Tetragonal LuTeSe2O from first principles

LuTeSe2O was built from LaTeSe2O (P4/nmm) by replacing La by Lu.

r2SCAN: meta-GGA DFT (VASP), gave the structure
PBEsol: plane-wave DFT (VASP), relaxed for itself
MACE-MPA-0: machine-learned potential, relaxed for itself

Computing times, on virtual CPUs of a shared Intel Xeon server
Method | k-points | One run
r2SCAN (VASP) | 7×7×2 | 5.2 min on 2 CPUs
PBEsol (VASP) | 7×7×2 | 2.3 min on 2 CPUs
mBEEF (VASP) | 7×7×2 | 9.6 min on 1 CPU
SCAN (VASP) | 7×7×2 | 11 min on 1 CPU
HSE06 (VASP) | 10×10×4 | 2.7 h on 16 CPUs
MACE-MPA-0 | n/a | under 1 s on 1 CPU
One run is the wall time to compute the 10-atom cell from scratch, at fixed geometry with those k-points, plus any analysis of its bands, orbitals and charges, which differs between methods. HSE06 (VASP) takes its exact exchange from every second k-point along each axis.

The density of states is a broadened average over interpolated bands, and can be 20% or more from the value at the Fermi level itself.

The crystal is tetragonal (P4/nmm). Its primitive cell in fractional coordinates:
a, b, c = 3.993, 3.993, 13.676 Å; α, β, γ = 90°, 90°, 90°
O 0 0 0
O 0.5 0.5 0
Se 0.5 0 0.3871
Se 0 0.5 0.6129
Se 0.5 0 0.8136
Se 0 0.5 0.1864
Te 0.5 0 0.6259
Te 0 0.5 0.3741
Lu 0.5 0 0.0764
Lu 0 0.5 0.9236

At 0 K, MACE-MPA-0 finds no imaginary vibration in a supercell of 40 atoms.

Property | r2SCAN | PBEsol | MACE-MPA-0
Formation energy (eV/atom) | −1.614 | −1.506 | −1.543
Volume per atom (Å³) | 21.81 | 21.20 | 22.90
Bulk modulus (GPa) | n/a | n/a | 43
Density of states at E_F (states/eV per atom) | 0.14 | 0.15 | n/a

It has no band gap in r2SCAN, and the states at the Fermi level are mainly Te p and Se p. It has none in HSE06 either.